Relaxed structures: Sc3InAlN5

Films of Sc3InAlN5 with (110) faces were cut to different thicknesses. Each has the bulk's composition, and bare surfaces. The in-plane lattice was held at the bulk's, and all atoms relaxed.

Sc3InAlN5 (I4mm), relaxed in LDA (Quantum ESPRESSO):
{"group": "I4mm", "cell": {"a": 3.119, "c": 22.025}, "sites": [["Al", "2a", 0, 0, 0.7989], ["In", "2a", 0, 0, 0.9989], ["N", "2a", 0, 0, 0.105], ["N", "2a", 0, 0, 0.2993], ["N", "2a", 0, 0, 0.4991], ["N", "2a", 0, 0, 0.706], ["N", "2a", 0, 0, 0.89], ["Sc", "2a", 0, 0, 0.2049], ["Sc", "2a", 0, 0, 0.3941], ["Sc", "2a", 0, 0, 0.6039]]}

The (110) surface of Sc3InAlN5 (I4mm), 4.4 Å film, relaxed in LDA (Quantum ESPRESSO):
20
Lattice="11.2307 0.0007 0 -0.8665 4.325 0 0 0 15.2096" pbc="T T F"
N 0.017 0.004 6.445
Sc 2.266 0.454 6.523
Sc 6.376 1.277 6.516
In -0.401 2.169 6.475
N 4.33 0.867 6.565
N 8.534 1.71 6.579
N 1.943 2.638 6.575
N 5.907 3.433 6.551
Sc 8.14 3.88 6.552
Al 3.912 3.033 6.715
Al 4.345 0.871 8.495
N 2.376 0.476 8.635
N 3.896 3.03 8.644
N 8.101 3.872 8.63
In 0.032 0.006 8.735
N 6.34 1.27 8.658
Sc 8.573 1.718 8.657
Sc 1.833 2.616 8.686
Sc 5.943 3.44 8.693
N -0.416 2.166 8.764

The (110) surface of Sc3InAlN5 (I4mm), 6.6 Å film, relaxed in LDA (Quantum ESPRESSO):
30
Lattice="11.2307 0.0007 0 -0.8665 4.325 0 0 0 17.4192" pbc="T T F"
N 0.006 0.001 6.417
In -0.413 2.167 6.398
N 8.533 1.709 6.537
N 5.904 3.432 6.542
Sc 8.118 3.876 6.538
Sc 2.305 0.462 6.552
Sc 6.372 1.277 6.559
N 1.974 2.645 6.551
N 4.334 0.868 6.738
Al 3.909 3.032 6.79
In 0.017 0.003 8.71
N 2.292 0.459 8.71
Al 4.335 0.869 8.71
N 6.411 1.284 8.71
Sc 8.615 1.726 8.71
N -0.416 2.166 8.71
Sc 1.743 2.598 8.71
N 3.896 3.03 8.71
Sc 5.984 3.448 8.71
N 8.112 3.875 8.71
Al 3.909 3.032 10.629
N 4.334 0.868 10.681
Sc 2.305 0.462 10.867
Sc 6.372 1.277 10.86
N 8.533 1.709 10.882
N 1.974 2.645 10.869
N 5.904 3.432 10.877
Sc 8.118 3.876 10.881
N 0.006 0.001 11.002
In -0.413 2.167 11.021

The (110) surface of Sc3InAlN5 (I4mm), 8.8 Å film, relaxed in LDA (Quantum ESPRESSO):
40
Lattice="11.2307 0.0007 0 -0.8665 4.325 0 0 0 19.6287" pbc="T T F"
N 0.017 0.003 6.375
In -0.415 2.166 6.371
N 8.521 1.707 6.534
Sc 8.088 3.87 6.525
Sc 2.332 0.467 6.564
Sc 6.35 1.272 6.581
N 2 2.65 6.584
N 5.883 3.428 6.575
N 4.34 0.869 6.809
Al 3.918 3.034 6.866
In 0.015 0.003 8.642
N 2.298 0.46 8.708
N 6.416 1.285 8.723
Sc 8.615 1.726 8.682
N -0.424 2.164 8.679
Sc 1.758 2.601 8.727
N 8.123 3.877 8.663
Al 4.326 0.867 8.79
N 3.894 3.029 8.827
Sc 5.994 3.45 8.755
N 4.328 0.867 10.802
Al 3.893 3.029 10.838
Sc 2.191 0.439 10.902
Sc 6.427 1.288 10.873
N 1.865 2.623 10.921
N 5.983 3.448 10.906
Sc 8.182 3.888 10.947
N 0.009 0.002 10.95
N 8.556 1.714 10.965
In -0.419 2.165 10.987
Al 4.351 0.872 12.763
N 3.906 3.032 12.82
N 2.433 0.487 13.044
Sc 5.917 3.435 13.048
N 6.316 1.265 13.053
Sc 8.521 1.707 13.104
Sc 1.898 2.63 13.065
N 8.087 3.87 13.095
In 0.018 0.004 13.258
N -0.416 2.166 13.254
